Triclinic Ca2V2O6F from first principles

The starting structure is that of Ca2Nb2O6F (Fd-3m), with Nb replaced by V.

VASP relaxed the atoms and the lattice in PBE+U, with PBE PAW potentials (O, F, Ca_pv, V_pv), a 520 eV cutoff, Gaussian smearing of 0.05 eV, U = 3.25 eV on V d and 4×4×4 k-points along the computed cell's own vectors. r2SCAN was run once at that geometry, with no U, from the same starting spins. The spins are collinear and spin–orbit coupling is left out, so no moment has an orbital part. An atom's moment is the part within a sphere round it, so the atoms' moments needn't add up to the cell's. In a test, such moments on V to Ni lay typically 0.2 to 0.4 μB from measured ordered moments. In a test, a search of spin orders like the one below ended with antiparallel spins for three in four known antiferromagnets, and with parallel ones for seven in eight ferromagnets.

Computing times, on virtual CPUs of a shared Intel Xeon server
Method | k-points | Work | Runs | Total CPU time
PBE+U (VASP) | 4×4×4 | 1 cell of 22 atoms, relaxed | 31 | 42 h
r2SCAN (VASP) | 4×4×4 | 1 cell of 22 atoms, fixed geometry | 1 | 4.8 h
A total includes any relaxation, mostly from another method's geometry, and further runs for band edges, spin states, other properties or references, whose cells and meshes can differ.

The relaxed crystal lies within 0.1 Å of the higher symmetry C2. In a test of crystals so near a higher symmetry, about one in twenty had stopped over 1 meV per atom short of its minimum. The PBE+U formation energy is against the pure elements, each relaxed by the same method but with no U on V. It includes the fitted corrections of Wang et al. (2021) that the Materials Project uses: −0.687 eV for each O, −0.462 eV for each F and −1.700 eV for each V. In a test on known compounds, such values lay typically 0.05 eV per atom from measured enthalpies, and over 0.18 in one case of ten. It doesn't show whether the crystal is stable against other compounds.

Net spin moment of the 22-atom cell: PBE+U gives 0.00 μB, r2SCAN gives 0.01 μB
Formation energy: PBE+U gives −2.991 eV/atom
Volume: PBE+U gives 11.90 Å³ per atom

In PBE+U the state given has antiparallel spins that cancel, and a gap at the computed k-points. Its spins started with sizes of 3 μB on V. The crystal was first relaxed from a start with parallel spins, and two other patterns of signs were then tried at that geometry. The lower lay 12 meV per atom of V below the first state, so it was relaxed in its turn and was taken further. The first had parallel spins, with a net moment of 2.00 μB for this cell. An order that wasn't tried may lie lower. While the symmetry was kept, the lowest of these states had partly filled d levels and no gap. So it was relaxed again with no symmetry, which lets the d orbitals fill otherwise. That lowered it by 26 meV per atom, and gave the structure and values here. The orders weren't compared again. Any distortions of under 0.02 Å were then averaged out. The crystal started in the space group Fd-3m and ended in P1. That change may belong to this one state at 0 K, and need not be seen in a sample.

The crystal is triclinic (P1). Its 22-atom cell in JSON:
{"lattice_angstrom": [[0.0011, 5.2216, 5.2213], [5.0358, 0.1263, 5.0961], [5.042, 5.1022, 0.1205]], "species": ["O", "O", "O", "O", "O", "O", "O", "O", "O", "O", "O", "O", "F", "F", "Ca", "Ca", "Ca", "Ca", "V", "V", "V", "V"], "fractional": [[0.6957, 0.2998, 0.2979], [0.5484, 0.9435, 0.5496], [0.2947, 0.7028, 0.6989], [0.9488, 0.554, 0.9458], [0.2943, 0.695, 0.3119], [0.5509, 0.5554, 0.9377], [0.6902, 0.3108, 0.6905], [0.9416, 0.9391, 0.5585], [0.5436, 0.9507, 0.9509], [0.2914, 0.3069, 0.6996], [0.9462, 0.5471, 0.5509], [0.6978, 0.6968, 0.3038], [0.9921, 0.0047, 0.0017], [0.2486, 0.2457, 0.2475], [0.113, 0.124, 0.1337], [0.6209, 0.1256, 0.116], [0.1529, 0.1251, 0.6246], [0.1092, 0.6252, 0.1251], [0.6606, 0.6085, 0.6227], [0.142, 0.6402, 0.6287], [0.6263, 0.6238, 0.1268], [0.6146, 0.1233, 0.6261]]}

Spin moments in μB, in the same order of atoms:
PBE+U: 0.00 0.00 0.00 −0.01 0.00 0.00 0.01 0.01 0.00 0.00 0.00 −0.01 0.00 0.00 0.00 0.00 0.00 0.00 −0.01 −0.01 0.99 −0.98
r2SCAN: −0.01 0.00 0.00 −0.01 0.00 0.00 0.01 0.01 0.00 0.00 0.00 −0.01 0.00 0.00 0.00 0.00 0.00 0.00 −0.02 −0.01 0.93 −0.91